Crystal record: Sr2LuNbO6 (C2/m)

Sr2LuNbO6 was modelled from Ba2LaNbO6 (C2/m) by replacing Ba by Sr, then replacing La by Lu.

How was it computed?
The geometry is from HSE06 (VASP, 520 eV cutoff) under symmetry constraints. Single-point runs followed with SCAN+rVV10 (VASP). Values from r2SCAN (VASP) and the machine-learned potential MACE-MPA-0 follow a separate relaxation.

Computing times, on virtual CPUs of a shared Intel Xeon server
Method | k-points | One run
HSE06 (VASP) | 3×3×3 | 11 min on 16 CPUs
r2SCAN (VASP) | 6×6×6 | 3.5 min on 6 CPUs
SCAN+rVV10 (VASP) | 6×6×6 | 4.6 min on 4 CPUs
mBJ (VASP) | 6×6×6 | 24 min on 2 CPUs
MACE-MPA-0 | n/a | under 1 s on 1 CPU
One run is the wall time to compute the 10-atom cell from scratch, at fixed geometry with those k-points, plus any analysis of its bands, orbitals and charges, which differs between methods. Semilocal runs correct the energies, forces and stresses of HSE06 (VASP) for a coarse k-mesh, and a single run's time leaves them out.

SCAN+rVV10 is the meta-GGA SCAN with nonlocal correlation for dispersion forces. SCAN+rVV10 typically makes a semiconductor's gap 0.8 eV too narrow. The HSE06 k-mesh is coarse, which can put its gap about 0.05 eV off.

What does the calculation predict?
Property | Method and value
Band gap (eV) | HSE06 gives 4.89, r2SCAN gives 3.61, SCAN+rVV10 gives 3.68
Formation energy (eV/atom) | HSE06 gives −3.254, r2SCAN gives −3.440, MACE-MPA-0 gives −3.265
Volume per atom (Å³) | HSE06 gives 13.84, r2SCAN gives 13.87, MACE-MPA-0 gives 14.19
Bulk modulus (GPa) | MACE-MPA-0 gives 137
Harmonic-mean hole mass (m_e) | r2SCAN gives 0.91

In HSE06 the gap is indirect; the conduction edge is mainly Nb d.

What is known of its stability?
At 0 K, MACE-MPA-0 finds it unstable, with imaginary vibration in a supercell of 80 atoms (down to 70i cm⁻¹).

Where are the atoms?
data_Sr2LuNbO6
_symmetry_space_group_name_H-M 'C2/m'
_symmetry_Int_Tables_number 12
_cell_length_a 9.994
_cell_length_b 5.809
_cell_length_c 5.831
_cell_angle_alpha 90
_cell_angle_beta 125.18
_cell_angle_gamma 90
loop_
_atom_site_label
_atom_site_fract_x
_atom_site_fract_y
_atom_site_fract_z
O1 0.2648 0 0.1827
O2 0.0452 0.2611 0.31
Nb1 0 0.5 0.5
Sr1 0.2486 0 0.7373
Lu1 0 0 0

Sr has 5 O at 2.51 to 2.63 Å; Lu has 6 O at 2.20 to 2.21 Å; Nb has 6 O at 1.98 Å.